Computed properties of TiCo2As2 (P-3m1)

This crystal was derived from TiCo2P2 (P-3m1) by replacing P by As.

VASP relaxed the cell in r2SCAN, with PBE PAW potentials (Ti_sv, Co, As), a 450 eV cutoff, Gaussian smearing of 0.1 eV. That geometry also served for RPA@r2SCAN (VASP). A copy was also relaxed with PBEsol (VASP) and the machine-learned potential SevenNet-l3i5.

Computing times, on virtual CPUs of a shared Intel Xeon server
Method | k-points | One run
r2SCAN (VASP) | 13×13×7 | not given
r2SCAN (GPAW) | 13×13×7 | 2.9 min on 8 CPUs
PBEsol (VASP) | 13×13×7 | not given
mBEEF (VASP) | 13×13×7 | not given
RPA@r2SCAN (VASP) | n/a | not given
SevenNet-l3i5 | n/a | under 1 s on 1 CPU
PBEsol+DMFT (w2dynamics) | 16×16×8 | not given
One run is the wall time to compute the 5-atom cell from scratch, at fixed geometry with those k-points, plus any analysis of its bands, orbitals and charges, which differs between methods. The RPA's time for a cell covers about twenty starts of its program, on the primitive cell and several k-meshes, which count as one run. DMFT's k-points and times are for primitive cells, which can have fewer atoms, and one run covers its bands and all the iterations of its loop.

The properties listed below are for a state with no moment on Co. The RPA's numerical error is about 5 meV per atom in a crystal with a clear gap and 15 in one without, or at times three times that, so it doesn't resolve smaller differences. Its formation energies count from magnetic elements whose own energies can be 0.1 to 0.2 eV per atom off. The density of states is a broadened average over interpolated bands, and can be 20% or more from the value at the Fermi level itself. A review of the runs doubts the density of states, as the average over energy may be far from the value at the Fermi level itself, and can even change the other way.

Formation energy (eV/atom): r2SCAN gives −0.429, PBEsol gives −0.491, RPA@r2SCAN gives −0.386, SevenNet-l3i5 gives −0.473
Volume per atom (Å³): r2SCAN gives 14.50, PBEsol gives 14.26, SevenNet-l3i5 gives 14.77
Bulk modulus (GPa): SevenNet-l3i5 gives 119
Density of states within 0.4 eV of E_F (states/eV per atom): r2SCAN gives 0.79, PBEsol gives 0.85

It has no band gap in r2SCAN, and the states at the Fermi level are mainly Co d and Ti d. Dynamical mean-field theory (PBEsol+DMFT in w2dynamics; U = 7.3 eV and J = 0.88 eV on Co d; U = 3.7 eV and J = 0.57 eV on Ti d; a static U of 2 eV on As p) describes the paramagnet at 600 K. Such results depend on U and J, and some true Mott insulators stay metals. The paramagnet is a Fermi liquid. It has a mass enhancement of 1.3 and no large unscreened d moment.

At 0 K, SevenNet-l3i5 finds no imaginary vibration in a supercell of 40 atoms.

The crystal is trigonal (P-3m1). Its primitive cell in POSCAR format:
TiCo2As2
1.0
3.7783 0 0
-1.8892 3.2721 0
0 0 5.8647
As Ti Co
2 1 2
Direct
0.3333 0.6667 0.7469
0.6667 0.3333 0.2531
0 0 0
0.3333 0.6667 0.3549
0.6667 0.3333 0.6451